Crystal record: MnNi4Cu3 (P4/mmm)

This crystal was derived from MnPd4Cu3 (P4/mmm) by replacing Pd by Ni.

The geometry is from PBEsol (VASP, 500 eV cutoff) under symmetry constraints. Single-point runs followed with mBEEF (VASP). Values from the machine-learned potential PET-OMat-S follow a separate relaxation.

Computing times, on virtual CPUs of a shared Intel Xeon server
Method | k-points | One run
PBEsol (VASP) | 9×9×6 | not given
mBEEF (VASP) | 9×9×6 | not given
r2SCAN (GPAW) | 9×9×6 | 5.6 min on 8 CPUs
PET-OMat-S | n/a | under 1 s on 1 CPU
PBEsol+DMFT (w2dynamics) | 12×12×6 | not given
One run is the wall time to compute the 8-atom cell from scratch, at fixed geometry with those k-points, plus any analysis of its bands, orbitals and charges, which differs between methods. DMFT's k-points and times are for primitive cells, which can have fewer atoms, and one run covers its bands and all the iterations of its loop.

The cell's proportions changed by 38% as it relaxed. The formation energy's elemental references include antiferromagnetic fcc Mn. The anisotropy is the energy with the spins across an axis, as a mean over such directions, less that with them along it. Here that axis is the crystal's main axis of symmetry. It is the spin-orbit part alone, with no dipolar or shape energy, for a perfectly ordered crystal at 0 K, from the magnetic force theorem on a finer k-mesh than the one listed (in the first method, 18×18×9). In tests on 17 metals, PBEsol gave the measured sign for 16, but came within a factor of two for only 10. mBEEF is a meta-GGA that was fitted to molecules, solids and adsorption together. Bulk MnNi4Cu3 (MnNi4Cu3) was computed with parallel spins. At its relaxed geometry under PBEsol, one antiparallel start ends about 50 meV per magnetic atom higher, and no other order was tried.

The crystal is tetragonal (P4/mmm). Its primitive cell in POSCAR format:
MnNi4Cu3
1.0
3.5525 0 0
0 3.5525 0
0 0 6.8906
Mn Cu Ni
1 3 4
Direct
0 0 0
0 0 0.5
0.5 0.5 0
0.5 0.5 0.5
0 0.5 0.2473
0 0.5 0.7527
0.5 0 0.2473
0.5 0 0.7527

Formation energy (eV/atom): PBEsol gives 0.002, PET-OMat-S gives −0.020
Spin moment per atom (μB): PBEsol gives 0.40, mBEEF gives 0.67
Volume per atom (Å³): PBEsol gives 10.87, PET-OMat-S gives 11.31
Magnetocrystalline anisotropy (positive for an easy axis), in meV/atom: PBEsol gives −0.007

It has no band gap in PBEsol, and the states at the Fermi level are mainly Ni d. Dynamical mean-field theory (PBEsol+DMFT in w2dynamics; U = 9.4 eV and J = 0.98 eV on Cu d; U = 6 eV and J = 0.76 eV on Mn d; U = 8.5 eV and J = 0.93 eV on Ni d) describes the paramagnet at 600 K. Such results depend on U and J. The paramagnet is a metal whose carriers scatter off the localised d electrons of Mn, so no mass enhancement is given. It has unscreened d moments of up to 3.3 μB.

At 0 K, PET-OMat-S finds no imaginary vibration in a supercell of 64 atoms.